Relaxed structures: InGaAlN3

Biaxial strain was applied to InGaAlN3 in the (0001) plane. Positive strain is tensile. Indices refer to the conventional cell of the ordered crystal (P3m1). The atoms and the rest of the lattice relaxed, so that the only stress is the imposed one.

InGaAlN3 (P3m1), +0.75% biaxial strain in the (0001) plane, relaxed in PBEsol (VASP):
{"group": "P3m1", "cell": {"a": 3.292, "c": 15.995}, "sites": [["Al", "1a", 0, 0, 0.6491], ["Al", "1b", "1/3", "2/3", 0.497], ["Ga", "1a", 0, 0, 0.3406], ["Ga", "1b", "1/3", "2/3", 0.1813], ["In", "1a", 0, 0, 0.0076], ["In", "1b", "1/3", "2/3", 0.8195], ["N", "1a", 0, 0, 0.2185], ["N", "1a", 0, 0, 0.5311], ["N", "1a", 0, 0, 0.8735], ["N", "1b", "1/3", "2/3", 0.0607], ["N", "1b", "1/3", "2/3", 0.3787], ["N", "1b", "1/3", "2/3", 0.6825]]}

InGaAlN3 (P3m1), +1.5% biaxial strain in the (0001) plane, relaxed in PBEsol (VASP):
{"group": "P3m1", "cell": {"a": 3.317, "c": 15.923}, "sites": [["Al", "1a", 0, 0, 0.6493], ["Al", "1b", "1/3", "2/3", 0.4973], ["Ga", "1a", 0, 0, 0.3409], ["Ga", "1b", "1/3", "2/3", 0.1815], ["In", "1a", 0, 0, 0.0081], ["In", "1b", "1/3", "2/3", 0.82], ["N", "1a", 0, 0, 0.2182], ["N", "1a", 0, 0, 0.5308], ["N", "1a", 0, 0, 0.8731], ["N", "1b", "1/3", "2/3", 0.0601], ["N", "1b", "1/3", "2/3", 0.3785], ["N", "1b", "1/3", "2/3", 0.6822]]}

InGaAlN3 (P3m1), +2.25% biaxial strain in the (0001) plane, relaxed in PBEsol (VASP):
{"group": "P3m1", "cell": {"a": 3.341, "c": 15.85}, "sites": [["Al", "1a", 0, 0, 0.6495], ["Al", "1b", "1/3", "2/3", 0.4977], ["Ga", "1a", 0, 0, 0.3412], ["Ga", "1b", "1/3", "2/3", 0.1817], ["In", "1a", 0, 0, 0.0086], ["In", "1b", "1/3", "2/3", 0.8206], ["N", "1a", 0, 0, 0.2178], ["N", "1a", 0, 0, 0.5305], ["N", "1a", 0, 0, 0.8726], ["N", "1b", "1/3", "2/3", 0.0595], ["N", "1b", "1/3", "2/3", 0.3782], ["N", "1b", "1/3", "2/3", 0.682]]}

InGaAlN3 (P3m1), +2.25% biaxial strain in the (0001) plane, other dimensions held, relaxed in PBEsol (VASP):
{"group": "P3m1", "cell": {"a": 3.341, "c": 16.065}, "sites": [["Al", "1a", 0, 0, 0.6493], ["Al", "1b", "1/3", "2/3", 0.4972], ["Ga", "1a", 0, 0, 0.3407], ["Ga", "1b", "1/3", "2/3", 0.1811], ["In", "1a", 0, 0, 0.0082], ["In", "1b", "1/3", "2/3", 0.8204], ["N", "1a", 0, 0, 0.2181], ["N", "1a", 0, 0, 0.531], ["N", "1a", 0, 0, 0.8731], ["N", "1b", "1/3", "2/3", 0.0599], ["N", "1b", "1/3", "2/3", 0.3785], ["N", "1b", "1/3", "2/3", 0.6825]]}
